Computed properties of Re2MoTe6 (P-6m2)

This crystal was derived from W2MoTe6 (P-6m2) by replacing W by Re.

We optimised the atoms and lattice with plane-wave r2SCAN+rVV10 in VASP, keeping the symmetry. For comparison we relaxed it with rev-vdW-DF2 (VASP), LDA (GPAW) and optPBE-vdW (VASP).

Computing times, on virtual CPUs of a shared Intel Xeon server
Method | k-points | One run
r2SCAN+rVV10 (VASP) | 10×10×2 | not given
rev-vdW-DF2 (VASP) | 10×10×2 | not given
LDA (GPAW) | 10×10×2 | 2.5 min on 2 CPUs
optPBE-vdW (VASP) | 10×10×2 | not given
r2SCAN (VASP) | 10×10×2 | not given
HSE06 (VASP) | 5×5×1 | not given
PBEsol+DMFT (w2dynamics) | 10×10×2 | not given
One run is the wall time to compute the 9-atom cell from scratch, at fixed geometry with those k-points, plus any analysis of its bands, orbitals and charges, which differs between methods. DMFT's k-points and times are for primitive cells, which can have fewer atoms, and one run covers its bands and all the iterations of its loop.

A machine-learned potential finds that this structure, once disturbed, distorts and gains at least 77 meV per atom. optPBE-vdW is a nonlocal van der Waals functional whose exchange was fitted to molecular dimers. The density of states is a broadened average over interpolated bands, and can be 20% or more from the value at the Fermi level itself.

The crystal is hexagonal, P-6m2 (No. 187), with a = 3.643 Å, c = 21.351 Å. Its sites are Mo 1a (0, 0, 0); Te 2i (2/3, 1/3, 0.0824), 2g (0, 0, 0.2445), 2g (0, 0, 0.4004); Re 2i (2/3, 1/3, 0.3225).

In r2SCAN+rVV10 it is unstable against its elements.

Property | Method and value
Formation energy (eV/atom) | r2SCAN+rVV10 gives 0.030, rev-vdW-DF2 gives 0.078, LDA gives 0.036, optPBE-vdW gives 0.073
Volume per atom (Å³) | r2SCAN+rVV10 gives 27.26, rev-vdW-DF2 gives 26.76, LDA gives 25.10, optPBE-vdW gives 28.34
Density of states at E_F (states/eV per atom) | r2SCAN+rVV10 gives 0.60, rev-vdW-DF2 gives 0.79, LDA gives 0.77, optPBE-vdW gives 0.69

It has no band gap in r2SCAN+rVV10, and the states at the Fermi level are mainly Re d. Dynamical mean-field theory (PBEsol+DMFT in w2dynamics; U = 3.2 eV and J = 0.53 eV on Mo d; a static U of 2 eV on Te p) describes the paramagnet at 600 K. Such results depend on U and J, and some true Mott insulators stay metals. The paramagnet is a Fermi liquid. It has a mass enhancement of 1.0 and no large unscreened d moment.